Magnetic moments of KBaFeO3 (Cmce)

The starting structure is Materials Project mp-18038.

Method
VASP relaxed the atoms and the lattice in PBE+U, with PBE PAW potentials (O, K_sv, Fe_pv, Ba_sv_GW), a 520 eV cutoff, Gaussian smearing of 0.05 eV, U = 5.3 eV on Fe d and 4×4×2 k-points along the computed cell's own vectors. r2SCAN was run once at that geometry, with no U, from the same starting spins. The spins are collinear and spin–orbit coupling is left out, so no moment has an orbital part. An atom's moment is the part within a sphere round it, so the atoms' moments needn't add up to the cell's. In a test, such moments on V to Ni lay typically 0.2 to 0.4 μB from measured ordered moments. In a test, a search of spin orders like the one below ended with antiparallel spins for three in four known antiferromagnets, and with parallel ones for seven in eight ferromagnets.

Computing times, on virtual CPUs of a shared Intel Xeon server
Method | k-points | Work | Runs | Total CPU time
PBE+U (VASP) | 4×4×2 | 1 cell of 24 atoms, relaxed | 6 | 7.1 h
r2SCAN (VASP) | 4×4×2 | 1 cell of 24 atoms, fixed geometry | 1 | 2 h
A total includes any relaxation, mostly from another method's geometry, and further runs for band edges, spin states, other properties or references, whose cells and meshes can differ.

The PBE+U formation energy is against the pure elements, each relaxed by the same method but with no U on Fe. It includes the fitted corrections of Wang et al. (2021) that the Materials Project uses: −0.687 eV for each O and −2.256 eV for each Fe. In a test on known compounds, such values lay typically 0.05 eV per atom from measured enthalpies, and over 0.18 in one case of ten. It doesn't show whether the crystal is stable against other compounds.

Structure
The crystal is orthorhombic (Cmce). Its 24-atom cell in POSCAR format:
KBaFeO3
1.0
2.9486 -5.8343 0
2.9486 5.8343 0
0 0 12.9167
O K Fe Ba
12 4 4 4
Direct
0.9833 0.5167 0.75
0.5167 0.9833 0.25
0.0167 0.4833 0.25
0.4833 0.0167 0.75
0.4262 0.5738 0.8785
0.5738 0.4262 0.1215
0.0738 0.9262 0.3785
0.6719 0.3281 0.5489
0.1719 0.8281 0.9511
0.8281 0.1719 0.0489
0.3281 0.6719 0.4511
0.9262 0.0738 0.6215
0.4533 0.5467 0.6397
0.5467 0.4533 0.3603
0.0467 0.9533 0.1397
0.9533 0.0467 0.8603
0.2286 0.7714 0.3365
0.7286 0.2714 0.1635
0.7714 0.2286 0.6635
0.2714 0.7286 0.8365
0.6441 0.3559 0.9189
0.8559 0.1441 0.4189
0.1441 0.8559 0.5811
0.3559 0.6441 0.0811

Spin moments in μB, in the same order of atoms:
PBE+U: 0.00 0.00 0.00 0.00 0.16 −0.16 0.16 −0.18 0.18 −0.18 0.18 −0.16 0.00 0.00 0.00 0.00 4.10 −4.10 −4.10 4.10 0.00 0.00 0.00 0.00
r2SCAN: 0.00 0.00 0.00 0.00 0.21 −0.21 0.21 −0.23 0.23 −0.23 0.23 −0.21 0.00 0.00 0.00 0.00 3.84 −3.84 −3.84 3.84 0.00 0.00 0.00 0.00

Results
Property | Method and value
Net spin moment of the 24-atom cell | PBE+U gives 0.00 μB, r2SCAN gives 0.00 μB
Formation energy | PBE+U gives −2.221 eV/atom
Volume | PBE+U gives 18.52 Å³ per atom

In PBE+U the state given has antiparallel spins that cancel, and a gap at the computed k-points. Its spins started with sizes of 5 μB on Fe. The crystal was first relaxed from a start with parallel spins, and two other patterns of signs were then tried at that geometry. The lower lay 120 meV per atom of Fe below the first state, so it was relaxed in its turn and is the one given. The first had parallel spins, with a net moment of 20.00 μB for this cell. An order that wasn't tried may lie lower. The relaxation kept the symmetry of the atoms and their starting spins. Any distortions of under 0.02 Å were then averaged out.

Experiment
The measured lattice constant a is 5.804 Å (Delattre and Stacy, 2003), while PBE+U gives 5.897 Å. The measured lattice constant b is 11.528 Å (Delattre and Stacy, 2003), while PBE+U gives 11.669 Å. The measured lattice constant c is 12.776 Å (Delattre and Stacy, 2003), while PBE+U gives 12.917 Å.